Relaxed structures: Al6Se7

Biaxial strain was applied to Al6Se7 in the (100) plane. Positive strain is tensile. The atoms and the rest of the lattice relaxed, so that the only stress is the imposed one.

Al6Se7 (P21/m), -1% biaxial strain in the (100) plane, relaxed in PBE (VASP):
{"group": "P2_1/m", "cell": {"a": 8.93, "b": 3.785, "c": 16.707, "beta": 100.05}, "sites": [["Al", "2e", 0.0145, 0.75, 0.6039], ["Al", "2e", 0.0713, 0.75, 0.1262], ["Al", "2e", 0.1811, 0.25, 0.8163], ["Al", "2e", 0.3295, 0.75, 0.4667], ["Al", "2e", 0.3543, 0.25, 0.0475], ["Al", "2e", 0.469, 0.75, 0.2717], ["Se", "2e", 0.125, 0.75, 0.3446], ["Se", "2e", 0.1675, 0.25, 0.532], ["Se", "2e", 0.168, 0.75, 0.9956], ["Se", "2e", 0.2317, 0.75, 0.7283], ["Se", "2e", 0.2476, 0.25, 0.1802], ["Se", "2e", 0.444, 0.25, 0.9078], ["Se", "2e", 0.4716, 0.25, 0.4082]]}

Al6Se7 (P21/m), +1% biaxial strain in the (100) plane, relaxed in PBE (VASP):
{"group": "P2_1/m", "cell": {"a": 8.835, "b": 3.862, "c": 17.044, "beta": 100.41}, "sites": [["Al", "2e", 0.016, 0.75, 0.6029], ["Al", "2e", 0.0707, 0.75, 0.1257], ["Al", "2e", 0.1824, 0.25, 0.815], ["Al", "2e", 0.3304, 0.75, 0.4672], ["Al", "2e", 0.3537, 0.25, 0.0474], ["Al", "2e", 0.4638, 0.75, 0.2746], ["Se", "2e", 0.1241, 0.75, 0.3473], ["Se", "2e", 0.1675, 0.25, 0.5315], ["Se", "2e", 0.1675, 0.75, 0.9977], ["Se", "2e", 0.2317, 0.75, 0.7295], ["Se", "2e", 0.2469, 0.25, 0.1785], ["Se", "2e", 0.443, 0.25, 0.9095], ["Se", "2e", 0.4707, 0.25, 0.4097]]}

Al6Se7 (P21/m), +2% biaxial strain in the (100) plane, relaxed in PBE (VASP):
{"group": "P2_1/m", "cell": {"a": 8.778, "b": 3.9, "c": 17.213, "beta": 100.31}, "sites": [["Al", "2e", 0.0165, 0.75, 0.6038], ["Al", "2e", 0.0618, 0.75, 0.1223], ["Al", "2e", 0.1867, 0.25, 0.8131], ["Al", "2e", 0.3302, 0.75, 0.4681], ["Al", "2e", 0.3526, 0.25, 0.0464], ["Al", "2e", 0.4406, 0.75, 0.2758], ["Se", "2e", 0.1256, 0.75, 0.3478], ["Se", "2e", 0.1659, 0.25, 0.5301], ["Se", "2e", 0.1659, 0.75, 0.9969], ["Se", "2e", 0.2342, 0.75, 0.7287], ["Se", "2e", 0.2393, 0.25, 0.1749], ["Se", "2e", 0.4447, 0.25, 0.9102], ["Se", "2e", 0.4698, 0.25, 0.4106]]}

Al6Se7 (P21/m), +2% biaxial strain in the (100) plane, other dimensions held, relaxed in PBE (VASP):
{"group": "P2_1/m", "cell": {"a": 8.886, "b": 3.9, "c": 17.213, "beta": 100.42}, "sites": [["Al", "2e", 0.0153, 0.75, 0.6021], ["Al", "2e", 0.0729, 0.75, 0.1266], ["Al", "2e", 0.1819, 0.25, 0.8155], ["Al", "2e", 0.3311, 0.75, 0.4677], ["Al", "2e", 0.3539, 0.25, 0.0475], ["Al", "2e", 0.4623, 0.75, 0.2757], ["Se", "2e", 0.1251, 0.75, 0.3496], ["Se", "2e", 0.1667, 0.25, 0.5316], ["Se", "2e", 0.1691, 0.75, 0.9996], ["Se", "2e", 0.2276, 0.75, 0.7303], ["Se", "2e", 0.2478, 0.25, 0.1781], ["Se", "2e", 0.4415, 0.25, 0.9102], ["Se", "2e", 0.4702, 0.25, 0.4108]]}
